Relaxed structures: Ca3Pt4Ga4

In Ca3Pt4Ga4, one Ga atom in 12 was replaced by Al or Hg. All runs used one cell of 33 atoms, in which the atoms and the lattice relaxed.

Ca3Pt4Ga4 (I-42m), relaxed in r2SCAN:
{"group": "I-42m", "cell": {"a": 7.701, "c": 7.697}, "sites": [["Ca", "2b", 0, 0, 0.5], ["Ca", "4c", 0, 0.5, 0], ["Ga", "8i", 0.1857, 0.1857, 0.8143], ["Pt", "8i", 0.1367, 0.1367, 0.1369]]}

Ca3Pt4Ga4 (I-42m), relaxed in PBEsol:
{"group": "I-42m", "cell": {"a": 7.671, "c": 7.662}, "sites": [["Ca", "2b", 0, 0, 0.5], ["Ca", "4c", 0, 0.5, 0], ["Ga", "8i", 0.1871, 0.1871, 0.813], ["Pt", "8i", 0.135, 0.135, 0.1353]]}

Ca3Pt4Ga4 (I-42m), relaxed in HSE06:
{"group": "I-42m", "cell": {"a": 7.724, "c": 7.714}, "sites": [["Ca", "2b", 0, 0, 0.5], ["Ca", "4c", 0, 0.5, 0], ["Ga", "8i", 0.1864, 0.1864, 0.8137], ["Pt", "8i", 0.1356, 0.1356, 0.1361]]}

Ca3Pt4Ga4 (I-42m), relaxed in HSEsol:
{"group": "I-42m", "cell": {"a": 7.656, "c": 7.645}, "sites": [["Ca", "2b", 0, 0, 0.5], ["Ca", "4c", 0, 0.5, 0], ["Ga", "8i", 0.1869, 0.1869, 0.8132], ["Pt", "8i", 0.1349, 0.1349, 0.1355]]}

Al substituting for Ga in Ca3Pt4Ga4 (I-42m), 1 in 12, relaxed in r2SCAN:
33
Lattice="0.0087 7.6999 -0.0105 7.6999 0.0087 0.0105 3.8386 3.8701 -11.5461" pbc="T T T"
Ca 7.686 3.921 -11.521
Ca 11.497 7.731 -11.521
Pt 10.478 4.939 -10.476
Pt 4.908 10.51 -10.493
Ga 5.26 5.304 -10.117
Ga 10.113 10.158 -10.117
Al 9.122 6.295 -9.128
Ga 6.277 9.14 -9.122
Pt 6.675 6.647 -8.767
Pt 8.77 8.743 -8.767
Ca 7.662 3.846 -7.662
Ca 3.819 3.89 -7.701
Ca 3.871 7.747 -7.673
Pt 8.773 6.644 -6.677
Pt 6.663 8.755 -6.643
Ga 6.283 6.28 -6.274
Ga 9.137 9.134 -6.274
Ga 5.278 2.43 -5.283
Ga 2.424 5.285 -5.285
Pt 2.799 2.796 -4.91
Pt 4.913 4.91 -4.91
Ca 7.7 3.85 -3.829
Ca 3.867 7.708 -3.839
Ca 7.715 7.703 -3.846
Pt 4.901 2.807 -2.794
Pt 2.795 4.914 -2.813
Ga 2.418 2.428 -2.424
Ga 5.281 5.29 -2.424
Ga 6.266 1.442 -1.421
Ga 1.437 6.272 -1.424
Pt 1.05 1.058 -1.058
Pt 6.651 6.659 -1.058
Ca 3.805 3.903 -0.022

Al substituting for Ga in Ca3Pt4Ga4 (I-42m), 1 in 12, relaxed in PBEsol:
33
Lattice="0.0087 7.6691 -0.0103 7.6691 0.0087 0.0103 3.8235 3.8543 -11.4943" pbc="T T T"
Ca 7.655 3.901 -11.469
Ca 11.455 7.7 -11.469
Pt 4.873 10.482 -10.459
Pt 10.45 4.905 -10.443
Ga 5.249 5.294 -10.061
Ga 10.062 10.106 -10.061
Al 9.096 6.26 -9.096
Ga 6.24 9.115 -9.094
Pt 6.657 6.635 -8.715
Pt 8.721 8.698 -8.715
Ca 3.805 3.873 -7.667
Ca 7.633 3.831 -7.63
Ca 3.855 7.714 -7.64
Pt 8.724 6.632 -6.655
Pt 6.649 8.706 -6.628
Ga 6.247 6.244 -6.235
Ga 9.112 9.109 -6.235
Ga 5.269 2.409 -5.27
Ga 2.404 5.274 -5.271
Pt 2.801 2.798 -4.875
Pt 4.879 4.877 -4.875
Ca 7.67 3.838 -3.812
Ca 3.849 7.677 -3.823
Ca 7.68 7.676 -3.828
Pt 4.869 2.808 -2.796
Pt 2.799 4.879 -2.811
Ga 2.398 2.407 -2.403
Ga 5.271 5.28 -2.403
Ga 6.23 1.448 -1.424
Ga 1.442 6.235 -1.43
Pt 1.033 1.039 -1.041
Pt 6.639 6.645 -1.041
Ca 3.796 3.882 -0.021

Al substituting for Ga in Ca3Pt4Ga4 (I-42m), 1 in 12, relaxed in HSE06:
33
Lattice="0.0084 7.7214 -0.0113 7.7214 0.0084 0.0113 3.8479 3.8819 -11.5691" pbc="T T T"
Ca 7.704 3.926 -11.545
Ca 11.534 7.755 -11.545
Pt 10.511 4.949 -10.496
Pt 4.909 10.551 -10.521
Ga 5.278 5.327 -10.131
Ga 10.133 10.182 -10.131
Al 9.15 6.31 -9.147
Ga 6.287 9.173 -9.149
Pt 6.701 6.676 -8.778
Pt 8.784 8.759 -8.778
Ca 3.836 3.894 -7.715
Ca 7.694 3.86 -7.686
Ca 3.878 7.758 -7.697
Pt 8.787 6.672 -6.694
Pt 6.688 8.771 -6.666
Ga 6.294 6.291 -6.281
Ga 9.168 9.165 -6.281
Ga 5.3 2.43 -5.298
Ga 2.425 5.305 -5.301
Pt 2.814 2.813 -4.912
Pt 4.917 4.916 -4.912
Ca 3.875 7.73 -3.851
Ca 7.73 7.729 -3.853
Ca 7.721 3.863 -3.84
Pt 4.905 2.824 -2.806
Pt 2.81 4.92 -2.823
Ga 2.417 2.43 -2.422
Ga 5.3 5.312 -2.422
Ga 6.275 1.455 -1.425
Ga 1.444 6.286 -1.435
Pt 1.042 1.054 -1.051
Pt 6.676 6.688 -1.051
Ca 3.828 3.902 -0.018

Hg substituting for Ga in Ca3Pt4Ga4 (I-42m), 1 in 12, relaxed in r2SCAN:
33
Lattice="-0.0796 7.7345 0.0801 7.7345 -0.0796 -0.0801 3.9476 3.7073 -11.6062" pbc="T T T"
Ca 7.742 7.568 -11.575
Pt 10.748 4.562 -10.739
Pt 4.955 10.354 -10.54
Ga 5.471 5.086 -10.21
Ga 10.223 9.839 -10.21
Hg 9.244 6.066 -9.257
Ga 6.281 9.028 -9.129
Pt 6.538 6.582 -8.718
Pt 8.728 8.772 -8.718
Ca 3.868 3.787 -7.779
Ca 7.695 3.778 -7.721
Ca 3.797 7.694 -7.641
Pt 8.696 6.613 -6.564
Pt 6.598 8.711 -6.627
Ga 6.232 6.21 -6.268
Ga 9.099 9.078 -6.268
Ga 5.304 2.351 -5.336
Ga 2.414 5.241 -5.299
Pt 2.827 2.772 -4.916
Pt 4.883 4.828 -4.916
Ca 7.739 3.76 -3.893
Ca 7.702 7.608 -3.872
Ca 3.815 7.65 -3.813
Pt 4.949 2.706 -2.835
Pt 2.797 4.858 -2.779
Ga 2.475 2.362 -2.45
Ga 5.293 5.18 -2.45
Ga 6.363 1.292 -1.566
Ga 1.425 6.23 -1.405
Pt 1.122 0.989 -1.092
Pt 6.666 6.533 -1.092
Ca 0.003 3.788 0.028
Ca 3.867 7.652 0.028

Hg substituting for Ga in Ca3Pt4Ga4 (I-42m), 1 in 12, relaxed in PBEsol:
33
Lattice="-0.0852 7.701 0.0838 7.701 -0.0852 -0.0838 3.9336 3.6822 -11.5548" pbc="T T T"
Ca 7.706 7.526 -11.523
Pt 10.711 4.52 -10.698
Pt 4.921 10.31 -10.504
Ga 5.467 5.063 -10.154
Ga 10.168 9.765 -10.154
Hg 9.213 6.019 -9.233
Ga 6.24 8.991 -9.092
Pt 6.538 6.558 -8.667
Pt 8.673 8.693 -8.667
Ca 3.851 3.764 -7.746
Ca 7.666 3.754 -7.688
Ca 3.776 7.651 -7.604
Pt 8.643 6.589 -6.564
Pt 6.576 8.656 -6.604
Ga 6.192 6.166 -6.231
Ga 9.065 9.04 -6.231
Ga 5.289 2.327 -5.322
Ga 2.39 5.226 -5.292
Pt 2.825 2.769 -4.881
Pt 4.846 4.791 -4.881
Ca 7.703 3.736 -3.876
Ca 7.667 7.564 -3.857
Ca 3.794 7.614 -3.792
Pt 4.912 2.704 -2.831
Pt 2.792 4.823 -2.785
Ga 2.451 2.339 -2.429
Ga 5.277 5.164 -2.429
Ga 6.328 1.288 -1.576
Ga 1.428 6.188 -1.406
Pt 1.104 0.968 -1.074
Pt 6.648 6.512 -1.074
Ca -0.007 3.766 0.035
Ca 3.85 7.623 0.035

Hg substituting for Ga in Ca3Pt4Ga4 (I-42m), 1 in 12, relaxed in HSE06:
33
Lattice="-0.0795 7.7583 0.0816 7.7583 -0.0795 -0.0816 3.9619 3.7169 -11.6317" pbc="T T T"
Ca 7.769 7.589 -11.602
Pt 10.787 4.57 -10.769
Pt 4.967 10.391 -10.568
Ga 5.49 5.106 -10.227
Ga 10.252 9.868 -10.227
Hg 9.279 6.078 -9.279
Ga 6.299 9.059 -9.153
Pt 6.574 6.607 -8.734
Pt 8.751 8.783 -8.734
Ca 3.878 3.801 -7.795
Ca 7.717 3.787 -7.736
Ca 3.812 7.72 -7.655
Pt 8.718 6.639 -6.584
Pt 6.628 8.729 -6.649
Ga 6.248 6.225 -6.278
Ga 9.132 9.109 -6.278
Ga 5.328 2.351 -5.351
Ga 2.42 5.259 -5.315
Pt 2.845 2.785 -4.923
Pt 4.893 4.834 -4.923
Ca 7.765 3.774 -3.9
Ca 7.726 7.632 -3.881
Ca 3.825 7.672 -3.818
Pt 4.956 2.723 -2.847
Pt 2.815 4.864 -2.792
Ga 2.477 2.362 -2.453
Ga 5.317 5.201 -2.453
Ga 6.378 1.301 -1.574
Ga 1.435 6.244 -1.412
Pt 1.118 0.984 -1.09
Pt 6.695 6.561 -1.09
Ca -0.001 3.801 0.033
Ca 3.878 7.68 0.033

Hg substituting for Ga in Ca3Pt4Ga4 (I-42m), 1 in 12, relaxed in HSEsol:
33
Lattice="-0.0802 7.6874 0.0816 7.6874 -0.0802 -0.0816 3.926 3.6811 -11.5292" pbc="T T T"
Ca 7.692 7.522 -11.499
Pt 10.69 4.524 -10.675
Pt 4.917 10.298 -10.479
Ga 5.445 5.061 -10.133
Ga 10.154 9.77 -10.133
Hg 9.193 6.021 -9.207
Ga 6.234 8.98 -9.07
Pt 6.523 6.551 -8.652
Pt 8.664 8.691 -8.652
Ca 3.841 3.766 -7.728
Ca 7.652 3.754 -7.67
Ca 3.773 7.643 -7.588
Pt 6.572 8.643 -6.593
Pt 8.633 6.581 -6.543
Ga 6.186 6.163 -6.22
Ga 9.051 9.028 -6.22
Ga 5.281 2.326 -5.31
Ga 2.391 5.216 -5.273
Pt 2.822 2.764 -4.873
Pt 4.843 4.785 -4.873
Ca 7.693 3.731 -3.866
Ca 3.796 7.601 -3.784
Ca 7.66 7.554 -3.847
Pt 4.906 2.701 -2.828
Pt 2.794 4.813 -2.775
Ga 2.452 2.334 -2.427
Ga 5.273 5.156 -2.427
Ga 6.317 1.29 -1.566
Ga 1.427 6.18 -1.402
Pt 1.102 0.968 -1.074
Pt 6.639 6.505 -1.074
Ca -0.009 3.764 0.035
Ca 3.843 7.616 0.035
